Relaxed structures: Sr3Ni3Ga4

Films of Sr3Ni3Ga4 with (11-20) faces were cut to different thicknesses. Each has the bulk's composition, and bare surfaces. Indices refer to the conventional cell of the ordered crystal (R3m). The in-plane lattice was held at the bulk's, and all atoms relaxed.

Sr3Ni3Ga4 (R3m), relaxed in PBEsol:
{"group": "R3m", "cell": {"a": 10.264, "c": 6.849}, "sites": [["Ga", "3a", 0, 0, 0.6529], ["Ga", "9b", 0.1955, 0.3909, 0.169], ["Ni", "9b", 0.083, 0.1661, 0.3446], ["Sr", "9b", 0.2014, 0.4028, 0.6668]]}

The (11-20) surface of Sr3Ni3Ga4 (R3m), 5.1 Å film, relaxed in r2SCAN:
10
Lattice="6.9416 0 0 -2.3139 5.9522 0 0 0 17.2454" pbc="T T F"
Sr 2.432 4.252 6.521
Ga -1.14 4.032 6.555
Ni 4.649 2.265 7.475
Sr 2.183 0.63 8.623
Ga 5.805 0.567 8.623
Ga 0.023 3.036 8.623
Ni 4.594 4.431 8.623
Ni 4.649 2.265 9.77
Ga -1.14 4.032 10.691
Sr 2.432 4.252 10.724

The (11-20) surface of Sr3Ni3Ga4 (R3m), 5.1 Å film, relaxed in PBEsol:
10
Lattice="6.8487 0 0 -2.2829 5.9261 0 0 0 17.2454" pbc="T T F"
Ga -1.122 4.047 6.551
Sr 2.395 4.204 6.56
Ni 4.58 2.265 7.472
Sr 2.176 0.619 8.623
Ga 5.732 0.562 8.623
Ga 0.017 3.003 8.623
Ni 4.526 4.413 8.623
Ni 4.58 2.265 9.774
Ga -1.122 4.047 10.694
Sr 2.395 4.204 10.685

The (11-20) surface of Sr3Ni3Ga4 (R3m), 10.3 Å film, relaxed in r2SCAN:
20
Lattice="6.9416 0 0 -2.3139 5.9522 0 0 0 22.3775" pbc="T T F"
Sr 2.409 4.181 6.495
Ga -1.189 4.022 6.563
Ni 4.616 2.286 7.541
Sr 2.235 0.615 8.487
Ga 5.817 0.552 8.545
Ga -0.039 2.996 8.692
Ni 4.665 4.465 8.681
Ni 4.736 2.24 9.917
Sr 2.357 4.198 10.638
Ga -1.12 4.205 10.774
Ga 3.507 1.229 11.604
Sr 0.043 1.222 11.739
Ni 0.108 5.216 12.46
Ga 4.589 0.02 13.686
Ni 2.351 1.489 13.696
Ga 1.189 3.528 13.833
Sr 4.549 3.591 13.89
Ni -0.012 5.263 14.836
Ga 3.438 1.046 15.815
Sr 0.095 1.205 15.883

The (11-20) surface of Sr3Ni3Ga4 (R3m), 10.3 Å film, relaxed in PBEsol:
20
Lattice="6.8487 0 0 -2.2829 5.9261 0 0 0 22.3775" pbc="T T F"
Sr 2.374 4.139 6.545
Ga -1.159 4.039 6.563
Ni 4.558 2.28 7.531
Sr 2.22 0.609 8.513
Ga 5.741 0.54 8.553
Ga -0.033 2.982 8.696
Ni 4.592 4.431 8.684
Ni 4.665 2.233 9.909
Sr 2.32 4.184 10.646
Ga -1.12 4.194 10.784
Ga 3.446 1.231 11.593
Sr 0.037 1.22 11.731
Ni 0.099 5.196 12.469
Ga 4.533 0.019 13.681
Ni 2.309 1.468 13.693
Ga 1.175 3.503 13.825
Sr 4.503 3.572 13.865
Ni -0.007 5.243 14.846
Ga 3.407 1.076 15.815
Sr 0.091 1.176 15.832

The (11-20) surface of Sr3Ni3Ga4 (R3m), 15.4 Å film, relaxed in r2SCAN:
30
Lattice="6.9416 0 0 -2.3139 5.9522 0 0 0 27.5095" pbc="T T F"
Sr 2.386 4.174 6.493
Ga -1.222 3.998 6.559
Ni 4.582 2.273 7.54
Sr 2.225 0.614 8.477
Ga 5.808 0.556 8.535
Ga -0.042 2.994 8.691
Ni 4.653 4.462 8.672
Ni 4.715 2.239 9.92
Sr 2.348 4.19 10.617
Ga -1.093 4.202 10.751
Ga 3.495 1.231 11.623
Sr 0.034 1.194 11.704
Ni 0.113 5.221 12.483
Ga 4.553 0.018 13.755
Ni 2.423 1.511 13.755
Ga 1.203 3.51 13.755
Sr 4.642 3.592 13.755
Ni 0.113 5.221 15.026
Sr 0.034 1.194 15.805
Ga 3.495 1.231 15.887
Ga -1.093 4.202 16.759
Sr 2.348 4.19 16.892
Ni 4.715 2.239 17.59
Ga -0.042 2.994 18.819
Ni 4.653 4.462 18.838
Sr 2.225 0.614 19.032
Ga 5.808 0.556 18.975
Ni 4.582 2.273 19.969
Ga -1.222 3.998 20.95
Sr 2.386 4.174 21.016

The (11-20) surface of Sr3Ni3Ga4 (R3m), 15.4 Å film, relaxed in PBEsol:
30
Lattice="6.8487 0 0 -2.2829 5.9261 0 0 0 27.5095" pbc="T T F"
Ga -1.187 4.02 6.568
Sr 2.355 4.134 6.559
Ni 4.532 2.268 7.541
Sr 2.215 0.61 8.52
Ga 5.736 0.542 8.556
Ga -0.037 2.977 8.706
Ni 4.585 4.429 8.687
Ni 4.648 2.231 9.922
Sr 2.315 4.175 10.638
Ga -1.089 4.189 10.773
Ga 3.436 1.234 11.62
Sr 0.026 1.188 11.715
Ni 0.101 5.204 12.499
Ga 4.503 0.019 13.755
Ni 2.381 1.487 13.755
Ga 1.178 3.48 13.755
Sr 4.575 3.578 13.755
Ni 0.101 5.204 15.011
Sr 0.026 1.188 15.795
Ga 3.436 1.234 15.89
Ga -1.089 4.189 16.737
Sr 2.315 4.175 16.871
Ni 4.648 2.231 17.588
Ga -0.037 2.977 18.804
Ni 4.585 4.429 18.823
Ga 5.736 0.542 18.954
Sr 2.215 0.61 18.99
Ni 4.532 2.268 19.968
Ga -1.187 4.02 20.941
Sr 2.355 4.134 20.951

The (11-20) surface of Sr3Ni3Ga4 (R3m), 20.5 Å film, relaxed in r2SCAN:
40
Lattice="6.9416 0 0 -2.3139 5.9522 0 0 0 32.6416" pbc="T T F"
Ga -1.229 4.003 6.548
Sr 2.377 4.175 6.479
Ni 4.574 2.279 7.529
Sr 2.219 0.618 8.463
Ga 5.799 0.558 8.517
Ga -0.044 2.998 8.676
Ni 4.644 4.464 8.658
Ni 4.707 2.241 9.908
Sr 2.337 4.192 10.603
Ga -1.096 4.202 10.733
Ga 3.481 1.236 11.608
Sr 0.023 1.191 11.688
Ni 0.111 5.218 12.467
Ga 4.537 0.007 13.748
Ni 2.418 1.501 13.744
Ga 1.197 3.503 13.743
Sr 4.644 3.59 13.737
Ni 0.101 5.199 15.036
Sr 0.032 1.179 15.781
Ga 3.513 1.217 15.868
Ga -1.115 4.193 16.774
Sr 2.346 4.155 16.86
Ni 4.729 2.223 17.605
Ga 5.824 0.527 18.898
Sr 2.33 0.614 18.904
Ga -0.09 2.983 18.894
Ni 4.732 4.477 18.897
Ni 4.739 2.242 20.174
Ga -1.147 4.212 21.034
Sr 2.337 4.167 20.954
Ga 3.532 1.226 21.909
Sr 0.024 1.216 22.038
Ni 0.079 5.217 22.734
Ga 4.583 0.022 23.965
Ni 2.33 1.488 23.984
Ga 1.171 3.534 24.125
Sr 4.533 3.594 24.179
Ni -0.054 5.255 25.113
Ga 3.399 1.027 26.093
Sr 0.063 1.199 26.163

The (11-20) surface of Sr3Ni3Ga4 (R3m), 20.5 Å film, relaxed in PBEsol:
40
Lattice="6.8487 0 0 -2.2829 5.9261 0 0 0 32.6416" pbc="T T F"
Ga -1.192 4.026 6.569
Sr 2.347 4.134 6.555
Ni 4.526 2.274 7.541
Ga 5.728 0.544 8.55
Sr 2.209 0.613 8.517
Ga -0.04 2.98 8.703
Ni 4.577 4.432 8.686
Ni 4.64 2.232 9.92
Sr 2.306 4.177 10.636
Ga -1.091 4.188 10.767
Ga 3.425 1.238 11.618
Sr 0.017 1.183 11.711
Ni 0.1 5.201 12.495
Ga 4.489 0.008 13.758
Ni 2.376 1.478 13.757
Ga 1.175 3.473 13.753
Sr 4.578 3.577 13.752
Ni 0.092 5.184 15.029
Sr 0.027 1.174 15.784
Ga 3.462 1.219 15.88
Ga -1.104 4.182 16.761
Sr 2.31 4.137 16.857
Ni 4.658 2.221 17.613
Ga 5.741 0.51 18.888
Sr 2.295 0.614 18.89
Ga -0.077 2.971 18.884
Ni 4.659 4.441 18.885
Ni 4.665 2.238 20.146
Sr 2.3 4.146 20.931
Ga -1.141 4.201 21.024
Ga 3.475 1.225 21.874
Sr 0.023 1.214 22.006
Ni 0.075 5.195 22.721
Ga 4.526 0.017 23.939
Ni 2.294 1.469 23.956
Ga 1.162 3.507 24.092
Sr 4.491 3.576 24.125
Ni -0.04 5.237 25.101
Ga 3.374 1.063 26.073
Sr 0.065 1.171 26.087
